Relaxed structures: Rh4CuAl5

Films of Rh4CuAl5 were cut with (110) or (101) faces. Each has the bulk's composition, and bare surfaces. Indices refer to the conventional cell of the ordered crystal (P4/mmm). On the cubic axes of the simpler crystal in which Cu and Rh aren't told apart, (110) is of the type {110} and (101) is of the type {510}. The in-plane lattice was held at the bulk's, and all atoms relaxed.

The (110) surface of Rh4CuAl5 (P4/mmm), 8.4 Å film, relaxed in r2SCAN:
40
Lattice="14.9725 0 0 0 4.1919 0 0 0 19.2757" pbc="T T F"
Al 4.506 0 6.433
Al 7.486 0 6.427
Al 10.466 0 6.433
Al 1.509 0 6.482
Al 13.464 0 6.482
Cu 0 2.096 6.533
Rh 2.948 2.096 6.567
Rh 5.989 2.096 6.555
Rh 8.983 2.096 6.555
Rh 12.025 2.096 6.567
Rh 3.009 0 8.627
Rh 6.002 0 8.619
Rh 8.97 0 8.619
Rh 11.963 0 8.627
Al 1.526 2.096 8.57
Al 4.512 2.096 8.555
Al 7.486 2.096 8.558
Al 10.461 2.096 8.555
Al 13.447 2.096 8.57
Cu 0 0 8.673
Cu 0 2.096 10.602
Rh 3.009 2.096 10.649
Rh 11.963 2.096 10.649
Al 1.526 0 10.706
Al 4.512 0 10.721
Al 7.486 0 10.718
Al 10.461 0 10.721
Al 13.447 0 10.706
Rh 6.002 2.096 10.657
Rh 8.97 2.096 10.657
Cu 0 0 12.743
Rh 2.948 0 12.708
Rh 5.989 0 12.721
Rh 8.983 0 12.721
Rh 12.025 0 12.708
Al 1.509 2.096 12.794
Al 4.506 2.096 12.843
Al 7.486 2.096 12.848
Al 10.466 2.096 12.843
Al 13.464 2.096 12.794

The (110) surface of Rh4CuAl5 (P4/mmm), 8.4 Å film, relaxed in PBEsol:
40
Lattice="14.9542 0 0 0 4.1832 0 0 0 19.2757" pbc="T T F"
Al 4.504 0 6.421
Al 7.477 0 6.415
Al 10.45 0 6.421
Al 1.519 0 6.469
Al 13.435 0 6.469
Cu 0 2.092 6.539
Rh 2.951 2.092 6.579
Rh 5.984 2.092 6.566
Rh 8.97 2.092 6.566
Rh 12.003 2.092 6.579
Rh 3.005 0 8.629
Rh 5.995 0 8.619
Rh 8.959 0 8.619
Rh 11.95 0 8.629
Al 1.523 2.092 8.576
Al 4.508 2.092 8.563
Al 7.477 2.092 8.566
Al 10.446 2.092 8.563
Al 13.431 2.092 8.576
Cu 0 0 8.66
Cu 0 2.092 10.615
Rh 3.005 2.092 10.647
Rh 11.95 2.092 10.647
Al 1.523 0 10.7
Al 4.508 0 10.712
Al 7.477 0 10.71
Al 10.446 0 10.712
Al 13.431 0 10.7
Rh 5.995 2.092 10.657
Rh 8.959 2.092 10.657
Cu 0 0 12.737
Rh 2.951 0 12.697
Rh 5.984 0 12.709
Rh 8.97 0 12.709
Rh 12.003 0 12.697
Al 1.519 2.092 12.806
Al 13.435 2.092 12.806
Al 4.504 2.092 12.855
Al 7.477 2.092 12.861
Al 10.45 2.092 12.855

The (101) surface of Rh4CuAl5 (P4/mmm), 11.6 Å film, relaxed in r2SCAN:
40
Lattice="15.2631 0 0 0 2.9641 0 0 0 24.0347" pbc="T T F"
Al 0.962 1.482 6.54
Rh 8.849 0 6.668
Rh 11.849 0 7.236
Al 4.063 1.482 7.236
Cu 14.534 0 7.565
Al 7.161 1.482 7.593
Rh 2.321 0 8.144
Al 10.1 1.482 8.191
Rh 5.352 0 8.728
Al 12.926 1.482 8.842
Rh 8.253 0 9.449
Al 0.517 1.482 9.368
Al 3.537 1.482 9.965
Rh 11.175 0 10.064
Al 6.507 1.482 10.547
Cu 14.081 0 10.607
Rh 1.776 0 11.077
Al 9.427 1.482 11.179
Rh 4.745 0 11.687
Al 12.347 1.482 11.756
Rh 7.644 0 12.348
Al 0.042 1.482 12.279
Al 2.962 1.482 12.856
Rh 10.613 0 12.958
Cu 13.57 0 13.427
Al 5.882 1.482 13.487
Rh 1.213 0 13.971
Al 8.851 1.482 14.07
Rh 4.136 0 14.586
Al 11.872 1.482 14.667
Al 14.726 1.482 15.192
Rh 7.037 0 15.306
Al 2.288 1.482 15.844
Rh 10.067 0 15.891
Al 5.228 1.482 16.441
Cu 13.118 0 16.47
Rh 0.539 0 16.799
Al 8.326 1.482 16.799
Rh 3.539 0 17.367
Al 11.426 1.482 17.495

The (101) surface of Rh4CuAl5 (P4/mmm), 11.6 Å film, relaxed in PBEsol:
40
Lattice="15.244 0 0 0 2.9579 0 0 0 24.0347" pbc="T T F"
Al 0.961 1.479 6.549
Rh 8.852 0 6.682
Rh 11.825 0 7.247
Al 4.065 1.479 7.23
Cu 14.491 0 7.546
Al 7.15 1.479 7.587
Rh 2.318 0 8.157
Al 10.084 1.479 8.208
Rh 5.35 0 8.739
Al 12.907 1.479 8.848
Al 0.512 1.479 9.368
Rh 8.241 0 9.456
Al 3.538 1.479 9.964
Rh 11.16 0 10.077
Cu 14.059 0 10.611
Al 6.5 1.479 10.55
Rh 1.775 0 11.072
Al 9.411 1.479 11.183
Rh 4.74 0 11.687
Al 12.329 1.479 11.763
Rh 7.633 0 12.348
Al 0.044 1.479 12.272
Al 2.962 1.479 12.851
Rh 10.598 0 12.963
Cu 13.558 0 13.424
Al 5.873 1.479 13.484
Rh 1.213 0 13.958
Al 8.835 1.479 14.07
Rh 4.132 0 14.579
Al 11.861 1.479 14.667
Al 14.71 1.479 15.187
Rh 7.023 0 15.295
Al 2.289 1.479 15.827
Rh 10.055 0 15.877
Al 5.223 1.479 16.447
Cu 13.126 0 16.488
Rh 0.548 0 16.787
Al 8.308 1.479 16.805
Rh 3.521 0 17.353
Al 11.412 1.479 17.485
